Relaxed structures: Ag2Sn3GeTe6

One point defect at a time was put into Ag2Sn3GeTe6: Ge-on-Te antisite (next to 2 Ag, 1 Ge and 3 Sn); O interstitial. The perfect cell has 36 atoms. Its lattice was held, and the atoms relaxed.

Ag2Sn3GeTe6 (P-1), relaxed in r2SCAN:
{"group": "P-1", "cell": {"a": 4.303, "b": 8.606, "c": 9.628, "alpha": 102.61, "beta": 102.91, "gamma": 90.0}, "sites": [["Ag", "2i", 0.3332, 0.1681, 0.666], ["Ge", "1c", 0, 0.5, 0], ["Sn", "1a", 0, 0, 0], ["Sn", "2i", 0.3349, 0.6696, 0.6686], ["Te", "2i", 0.1634, 0.5888, 0.3266], ["Te", "2i", 0.1699, 0.0762, 0.3406], ["Te", "2i", 0.4979, 0.2593, 0.9951]]}

Ag2Sn3GeTe6 (P-1), relaxed in PBEsol:
{"group": "P-1", "cell": {"a": 4.254, "b": 8.476, "c": 9.487, "alpha": 102.5, "beta": 102.95, "gamma": 90.0}, "sites": [["Ag", "2i", 0.3329, 0.1695, 0.6663], ["Ge", "1c", 0, 0.5, 0], ["Sn", "1a", 0, 0, 0], ["Sn", "2i", 0.334, 0.6704, 0.6695], ["Te", "2i", 0.1634, 0.5913, 0.3264], ["Te", "2i", 0.172, 0.0716, 0.343], ["Te", "2i", 0.4955, 0.2594, 0.9914]]}

A neutral Ge-on-Te antisite (next to 2 Ag, 1 Ge and 3 Sn) in Ag2Sn3GeTe6 (P-1), 36-atom cell, relaxed in r2SCAN:
36
Lattice="1.9219 4.3027 -8.3885 -9.3849 -2.1513 0.0067 -1.9219 8.6054 8.3885" pbc="T T T"
Te 1.361 6.497 -6.228
Sn -4.954 4.153 -5.475
Te -1.971 4.317 -4.971
Ge -8.391 6.365 -4.167
Ge -8.08 2.063 -4.054
Ge -5.477 2.13 -3.527
Te -5.53 6.419 -3.43
Sn -2.629 2.167 -2.846
Sn -2.458 6.433 -2.785
Te -8.874 0.062 -2.201
Te -8.771 4.328 -2.165
Ag -5.936 0.168 -1.554
Ag -5.899 4.077 -1.507
Ag -5.914 8.596 -1.409
Te -3.104 0.035 -0.678
Te -3.119 4.286 -0.647
Te -3.046 8.624 -0.65
Sn -0.017 4.241 0.049
Sn -9.376 6.432 0.046
Sn -9.384 10.74 0.019
Te -6.377 10.785 0.625
Te -6.392 2.094 0.713
Te -6.36 6.575 0.767
Ag -3.453 2.144 1.41
Ag -3.462 6.448 1.4
Ag -3.459 10.771 1.385
Te -0.555 6.499 2.15
Te -0.541 10.816 2.149
Sn -6.918 4.308 2.81
Sn -6.931 8.733 2.847
Te -3.863 8.624 3.43
Te -3.868 4.3 3.454
Ge -10.346 6.395 4.227
Te -7.476 6.491 4.939
Sn -4.404 6.459 5.607
Te -10.76 4.351 6.209

A neutral Ge-on-Te antisite (next to 2 Ag, 1 Ge and 3 Sn) in Ag2Sn3GeTe6 (P-1), 36-atom cell, relaxed in PBEsol:
36
Lattice="1.8853 4.2536 -8.2634 -9.2459 -2.1268 -0.0026 -1.8853 8.5073 8.2634" pbc="T T T"
Te 1.336 6.383 -6.119
Sn -4.903 4.098 -5.383
Te -1.837 4.26 -4.903
Ge -8.091 2.115 -4.102
Ge -8.274 6.373 -4.137
Ge -5.475 2.125 -3.334
Te -5.438 6.355 -3.346
Sn -2.619 2.134 -2.818
Sn -2.409 6.365 -2.74
Te 0.495 2.149 -2.185
Te -8.614 4.235 -2.135
Ag -5.889 0.108 -1.512
Ag -5.824 4.132 -1.418
Ag -5.834 8.508 -1.4
Te -3.078 0.024 -0.637
Te -3.069 4.23 -0.603
Te -3.025 8.512 -0.609
Sn -0.01 0.021 -0.023
Sn -9.241 2.106 0.006
Sn -9.224 6.38 -0.004
Te -6.242 10.663 0.562
Te -6.242 2.049 0.671
Te -6.231 6.466 0.695
Ag -3.388 2.116 1.392
Ag -3.399 6.373 1.376
Ag -3.418 10.649 1.362
Te -0.56 6.377 2.136
Te -0.568 10.64 2.118
Sn -6.812 4.254 2.746
Sn -6.855 8.658 2.831
Te -3.781 8.507 3.343
Te -3.77 4.246 3.367
Ge -0.954 8.514 4.115
Te -7.357 6.398 4.881
Sn -4.33 6.383 5.515
Te -10.558 4.256 6.115

A neutral O interstitial in Ag2Sn3GeTe6 (P-1), 36-atom cell, relaxed in r2SCAN:
37
Lattice="1.9219 4.3027 -8.3885 -9.3849 -2.1513 0.0067 -1.9219 8.6054 8.3885" pbc="T T T"
Te 1.225 6.422 -6.235
Sn -5.203 4.291 -5.573
Te -2.208 3.999 -5.463
Ge 0.782 4.589 -3.981
O -1.091 4.888 -3.974
Te -5.451 6.441 -3.454
Te -5.406 2.121 -3.398
Sn -2.464 2.076 -2.89
Sn -2.211 6.444 -2.766
Te -8.756 -0.027 -2.153
Te -8.74 8.574 -2.136
Te -8.654 4.388 -1.972
Ag -5.908 -0.027 -1.41
Ag -5.811 4.304 -1.366
Ag -5.846 8.626 -1.367
Te -2.949 -0.023 -0.805
Te -3.009 4.24 -0.718
Te -2.958 8.537 -0.638
Sn -9.353 -2.067 0.002
Sn -9.375 2.187 0.047
Sn -9.301 6.595 0.123
Te -6.382 2.108 0.651
Te -6.261 6.465 0.671
Te -6.227 10.796 0.707
Ag -3.509 2.085 1.3
Ag -3.227 10.527 1.305
Ag -3.348 6.369 1.369
Te -9.852 4.273 2.211
Te -9.818 8.618 2.256
Sn -6.807 4.285 2.784
Sn -6.801 8.614 2.815
Te -3.792 4.207 3.376
Te -3.744 8.471 3.451
Ge -10.187 2.28 4.238
Ge -10.258 6.551 4.226
Te -7.344 6.421 4.953
Sn -4.301 6.368 5.574

A neutral O interstitial in Ag2Sn3GeTe6 (P-1), 36-atom cell, relaxed in PBEsol:
37
Lattice="1.8853 4.2536 -8.2634 -9.2459 -2.1268 -0.0026 -1.8853 8.5073 8.2634" pbc="T T T"
Te 1.164 6.385 -6.125
Sn -5.144 4.263 -5.502
Te -2.182 3.955 -5.423
Ge -8.194 6.43 -4.094
Ge 0.868 4.465 -3.928
O -1.031 4.765 -3.903
Te -5.374 6.38 -3.369
Te -5.336 2.127 -3.317
Sn -2.378 2.065 -2.857
Sn -2.193 6.337 -2.75
Te -8.591 0.004 -2.111
Te -8.516 4.392 -1.953
Ag -5.8 -0.019 -1.405
Ag -5.74 4.268 -1.355
Ag -5.779 8.526 -1.362
Te -2.938 -0.023 -0.779
Te -2.996 4.182 -0.663
Te -2.956 8.421 -0.631
Sn -9.197 -2.083 0.017
Sn -0.003 4.265 0.015
Sn -9.193 6.51 0.14
Te -6.263 2.101 0.592
Te -6.151 6.406 0.63
Te -6.115 10.681 0.647
Ag -3.461 2.042 1.275
Ag -3.309 6.289 1.343
Ag -3.144 10.421 1.258
Te -0.497 6.388 2.179
Te -9.711 8.603 2.267
Sn -6.732 4.238 2.732
Sn -6.7 8.531 2.774
Te -3.712 4.155 3.299
Te -3.676 8.377 3.353
Ge -10.102 6.402 4.16
Te -7.247 6.358 4.897
Sn -4.226 6.288 5.48
Te -10.479 4.263 6.155
